Crystal record: Sr4Ir4AlGaSi2 (I4mm)

Sr4Ir4AlGaSi2 was built from Sr2Ir2GaSi (P4mm) by replacing 50% of the Ga by Al in an ordered pattern.

The geometry is from r2SCAN (our DFT code, 500 eV cutoff) under symmetry constraints. Values from the hybrid HSE06 (our DFT code) and PBEsol (our DFT code) follow a separate relaxation.

Computing times, on virtual CPUs of a shared AMD EPYC server
Method | k-points | One run
r2SCAN (our DFT code) | 5×5×5 | 81 s on 1 CPU
PBEsol (our DFT code) | 5×5×5 | 40 s on 1 CPU
r2SCAN-L (VASP) | 5×5×5 | not given
TPSS (VASP) | 5×5×5 | not given
HSE06 (our DFT code) | 5×5×5 | 74 s on 6 CPUs
HISS (our DFT code) | 5×5×5 | 75 s on 6 CPUs
One run is the wall time to compute the 12-atom cell from scratch, at fixed geometry with those k-points, plus any analysis of its bands, orbitals and charges, which differs between methods.

HSE06 tends to make a metal's bands too wide and its moments too large, so a GGA is often nearer to measurement. The density of states is a broadened average over interpolated bands, and can be 20% or more from the value at the Fermi level itself.

The crystal is tetragonal (I4mm). Its primitive cell in POSCAR format:
Sr4Ir4AlGaSi2
1.0
-4.2506 4.2506 0
-4.2506 -4.2506 0
4.2506 0 7.7889
Si Al Ga Sr Ir
2 1 1 4 4
Direct
0.4145 0.9145 0.8291
0.9145 0.4145 0.8291
0.2628 0.2628 0.5257
0.7528 0.7528 0.5056
0.9976 0.9976 0.9951
0.4965 0.4965 0.993
0.1826 0.6826 0.3651
0.6826 0.1826 0.3651
0.0919 0.0919 0.687
0.5952 0.5952 0.687
0.5952 0.0919 0.687
0.0919 0.5952 0.687

At 0 K, r2SCAN finds no imaginary vibration at the zone centre.

Formation energy (eV/atom): r2SCAN gives −0.725, HSE06 gives −0.738, PBEsol gives −0.644
Volume per atom (Å³): r2SCAN gives 23.45, HSE06 gives 23.54, PBEsol gives 22.67
Bulk modulus (GPa): HSE06 gives 44, PBEsol gives 51
Density of states within 0.4 eV of E_F (states/eV per atom): r2SCAN gives 0.46, HSE06 gives 0.41, PBEsol gives 0.48
Shear modulus (GPa): HSE06 gives 38, PBEsol gives 39
Debye temperature from elasticity (K): HSE06 gives 257, PBEsol gives 261

It has no band gap in r2SCAN. It has none in HSE06 or HISS either.